Relaxed structures: TiCl3

In TiCl3, one Ti atom in 6 was replaced by Mn, Zr or Ru. All runs used one cell of 24 atoms, in which the atoms and the lattice relaxed.

TiCl3 (P63/mcm), relaxed in rev-vdW-DF2 (VASP):
{"group": "P6_3/mcm", "cell": {"a": 6.186, "c": 5.637}, "sites": [["Cl", "6g", 0, 0.3147, 0.25], ["Ti", "2b", 0, 0, 0]]}

Mn substituting for Ti in TiCl3 (P63/mcm), 1 in 6, spin-polarized, relaxed in rev-vdW-DF2 (VASP):
{"group": "R-3m", "cell": {"a": 10.681, "c": 17.286}, "sites": [["Cl", "18h", 0.1034, 0.2069, 0.9079], ["Cl", "18h", 0.1043, 0.2087, 0.5815], ["Cl", "18h", 0.105, 0.21, 0.2552], ["Mn", "3a", 0, 0, 0], ["Ti", "3b", 0, 0, 0.5], ["Ti", "6c", 0, 0, 0.1723], ["Ti", "6c", 0, 0, 0.3339]]}

Zr substituting for Ti in TiCl3 (P63/mcm), 1 in 6, spin-polarized, relaxed in rev-vdW-DF2 (VASP):
{"group": "R-3m", "cell": {"a": 10.763, "c": 17.155}, "sites": [["Cl", "18h", 0.1044, 0.2088, 0.5825], ["Cl", "18h", 0.1048, 0.2096, 0.2528], ["Cl", "18h", 0.1066, 0.2132, 0.9111], ["Ti", "3b", 0, 0, 0.5], ["Ti", "6c", 0, 0, 0.1723], ["Ti", "6c", 0, 0, 0.3347], ["Zr", "3a", 0, 0, 0]]}

Ru substituting for Ti in TiCl3 (P63/mcm), 1 in 6, relaxed in rev-vdW-DF2 (VASP):
{"group": "R-3m", "cell": {"a": 10.653, "c": 17.018}, "sites": [["Cl", "18h", 0.1028, 0.2057, 0.9155], ["Cl", "18h", 0.1052, 0.2104, 0.5827], ["Cl", "18h", 0.1053, 0.2106, 0.2516], ["Ru", "3a", 0, 0, 0], ["Ti", "3b", 0, 0, 0.5], ["Ti", "6c", 0, 0, 0.1691], ["Ti", "6c", 0, 0, 0.3338]]}
